Relaxed structures: GaAl5PAs5

One point defect at a time was put into GaAl5PAs5: Ga-on-Al antisite (site 1 of 5); As vacancy (site 2 of 5); F interstitial. The perfect cell has 24 atoms. Its lattice was held, and the atoms relaxed.

A neutral Ga-on-Al antisite (site 1 of 5) in GaAl5PAs5 (Pm), 24-atom cell, relaxed in PBE (VASP):
24
Lattice="-6.9757 4.0294 0.0015 6.9757 4.0294 -0.0015 0.0021 -4.0294 -9.8644" pbc="T T T"
Al 0.005 0 -9.792
Ga 0.002 4.029 -9.798
P 0.005 0 -7.392
As -3.488 2.015 -7.394
As 3.487 2.014 -7.395
P 0.006 4.029 -7.388
Al 1.114 -2.015 -6.622
Al -2.272 0 -6.603
Al 1.114 2.015 -6.622
Al -2.271 4.029 -6.602
As -2.321 0 -4.12
As -5.814 2.014 -4.144
As 1.162 2.015 -4.146
As -2.32 4.029 -4.118
Al 2.317 0 -3.307
Ga -1.153 2.014 -3.268
Al 2.317 4.029 -3.306
Ga -1.153 6.045 -3.268
As -1.156 2.022 -0.784
As -4.655 4.029 -0.827
As 2.311 4.029 -0.825
As -1.156 6.037 -0.784
Al 3.483 2.017 -0.002
Al 3.483 6.042 -0.002

A neutral As vacancy (site 2 of 5) in GaAl5PAs5 (Pm), 24-atom cell, relaxed in PBE (VASP):
23
Lattice="-6.9757 4.0294 0.0015 6.9757 4.0294 -0.0015 0.0021 -4.0294 -9.8644" pbc="T T T"
Al 0.033 4.029 -9.792
Al -0.265 0 -9.654
As 3.449 1.974 -7.537
As -3.527 2.055 -7.536
P -0.001 4.029 -7.389
P -0.012 0 -7.279
Al -2.367 0 -6.649
Al 4.678 0 -6.633
Al -5.831 1.971 -6.566
Al 1.145 2.058 -6.568
As -2.308 0 -4.092
As -5.69 1.902 -4.051
As 1.286 2.127 -4.053
As -2.308 4.029 -4.144
Al 2.31 0 -3.334
Ga -1.074 2.024 -3.331
Ga -1.074 6.034 -3.331
Al 2.509 4.029 -2.796
As -4.658 4.029 -0.864
As -1.161 1.989 -0.82
As -1.161 6.07 -0.82
Al 3.381 2.156 -0.223
Al 3.381 5.903 -0.223

A neutral F interstitial in GaAl5PAs5 (Pm), 24-atom cell, relaxed in PBE (VASP):
25
Lattice="-6.9757 4.0294 0.0015 6.9757 4.0294 -0.0015 0.0021 -4.0294 -9.8644" pbc="T T T"
Al 0.094 0.017 -9.841
Al -3.417 2.044 -9.735
P 0.069 0.047 -7.478
As 3.535 2.058 -7.496
P 0.191 3.893 -7.549
As -3.485 2.157 -7.283
Al -2.222 0.081 -6.678
Al 1.223 1.96 -6.702
Al 0.9 -2.042 -6.571
Al 4.992 0.257 -6.577
F 6.025 1.827 -6.033
As -2.224 -0.021 -4.17
As 1.255 2 -4.21
As -5.686 2.005 -4.102
As -2.229 3.981 -4.118
Ga -1.057 1.977 -3.277
Al -4.552 4.039 -3.31
Al 2.429 4.002 -3.322
Ga -1.061 6.018 -3.26
As 2.405 4.009 -0.859
As -4.538 4.072 -0.856
As -1.051 2 -0.809
As -1.111 6.035 -0.803
Al -3.417 2.018 -0.068
Al -6.857 3.992 -0.019
